Relaxed structures: Al3InB2N6

In Al3InB2N6, every In atom was replaced by Sc or Ga. Each began in the structure of Al3InB2N6, and the atoms and the lattice relaxed within its symmetry.

Al3GaB2N6 (P1), held on the lattice of Al3InB2N6, relaxed in PBEsol (VASP):
12
Lattice="-0.005 -0.0009 4.761 0.0143 5.2159 -0.001 -4.5214 -2.6203 0.0052" pbc="T T T"
N -4.308 -0.965 1.647
N -3.061 1.956 1.899
N -1.681 4.198 1.897
B -3.077 -1.714 2.372
Al -4.514 0.795 2.372
Ga -1.451 0.894 2.369
N -3.196 -1.64 4.031
N -4.503 0.65 4.286
N -1.318 0.963 4.336
Al -3.018 1.794 4.747
Al -1.548 4.308 4.744
B -4.453 -0.912 4.757
